Relaxed structures: HfTaC2

In HfTaC2, every C atom was replaced by B or Ge. Each began in the structure of HfTaC2, and the atoms and the lattice relaxed within its symmetry.

HfTaC2 (P4/mmm), relaxed in TPSS (VASP):
{"group": "P4/mmm", "cell": {"a": 3.218, "c": 4.54}, "sites": [["C", "1b", 0, 0, 0.5], ["C", "1c", 0.5, 0.5, 0], ["Hf", "1a", 0, 0, 0], ["Ta", "1d", 0.5, 0.5, 0.5]]}

HfTaB2 (P4/mmm), relaxed in PBEsol (VASP):
{"group": "P4/mmm", "cell": {"a": 3.297, "c": 4.662}, "sites": [["B", "1b", 0, 0, 0.5], ["B", "1c", 0.5, 0.5, 0], ["Hf", "1a", 0, 0, 0], ["Ta", "1d", 0.5, 0.5, 0.5]]}

HfTaB2 (P4/mmm), relaxed in WC (GPAW):
{"group": "P4/mmm", "cell": {"a": 3.305, "c": 4.673}, "sites": [["B", "1b", 0, 0, 0.5], ["B", "1c", 0.5, 0.5, 0], ["Hf", "1a", 0, 0, 0], ["Ta", "1d", 0.5, 0.5, 0.5]]}

HfTaB2 (P4/mmm), relaxed in TPSS (VASP):
{"group": "P4/mmm", "cell": {"a": 3.314, "c": 4.684}, "sites": [["B", "1b", 0, 0, 0.5], ["B", "1c", 0.5, 0.5, 0], ["Hf", "1a", 0, 0, 0], ["Ta", "1d", 0.5, 0.5, 0.5]]}

HfTaGe2 (P4/mmm), relaxed in PBEsol (VASP):
{"group": "P4/mmm", "cell": {"a": 3.731, "c": 5.268}, "sites": [["Ge", "1b", 0, 0, 0.5], ["Ge", "1c", 0.5, 0.5, 0], ["Hf", "1a", 0, 0, 0], ["Ta", "1d", 0.5, 0.5, 0.5]]}

HfTaGe2 (P4/mmm), relaxed in WC (GPAW):
{"group": "P4/mmm", "cell": {"a": 3.743, "c": 5.286}, "sites": [["Ge", "1b", 0, 0, 0.5], ["Ge", "1c", 0.5, 0.5, 0], ["Hf", "1a", 0, 0, 0], ["Ta", "1d", 0.5, 0.5, 0.5]]}

HfTaGe2 (P4/mmm), relaxed in TPSS (VASP):
{"group": "P4/mmm", "cell": {"a": 3.743, "c": 5.287}, "sites": [["Ge", "1b", 0, 0, 0.5], ["Ge", "1c", 0.5, 0.5, 0], ["Hf", "1a", 0, 0, 0], ["Ta", "1d", 0.5, 0.5, 0.5]]}

HfTaB2 (P4/mmm), held on the lattice of HfTaC2, relaxed in r2SCAN (VASP):
{"group": "P4/mmm", "cell": {"a": 3.215, "c": 4.534}, "sites": [["B", "1b", 0, 0, 0.5], ["B", "1c", 0.5, 0.5, 0], ["Hf", "1a", 0, 0, 0], ["Ta", "1d", 0.5, 0.5, 0.5]]}

HfTaB2 (P4/mmm), held on the lattice of HfTaC2, relaxed in PBEsol (VASP):
{"group": "P4/mmm", "cell": {"a": 3.196, "c": 4.508}, "sites": [["B", "1b", 0, 0, 0.5], ["B", "1c", 0.5, 0.5, 0], ["Hf", "1a", 0, 0, 0], ["Ta", "1d", 0.5, 0.5, 0.5]]}

HfTaB2 (P4/mmm), held on the lattice of HfTaC2, relaxed in WC (GPAW):
{"group": "P4/mmm", "cell": {"a": 3.203, "c": 4.519}, "sites": [["B", "1b", 0, 0, 0.5], ["B", "1c", 0.5, 0.5, 0], ["Hf", "1a", 0, 0, 0], ["Ta", "1d", 0.5, 0.5, 0.5]]}

HfTaB2 (P4/mmm), held on the lattice of HfTaC2, relaxed in TPSS (VASP):
{"group": "P4/mmm", "cell": {"a": 3.218, "c": 4.54}, "sites": [["B", "1b", 0, 0, 0.5], ["B", "1c", 0.5, 0.5, 0], ["Hf", "1a", 0, 0, 0], ["Ta", "1d", 0.5, 0.5, 0.5]]}
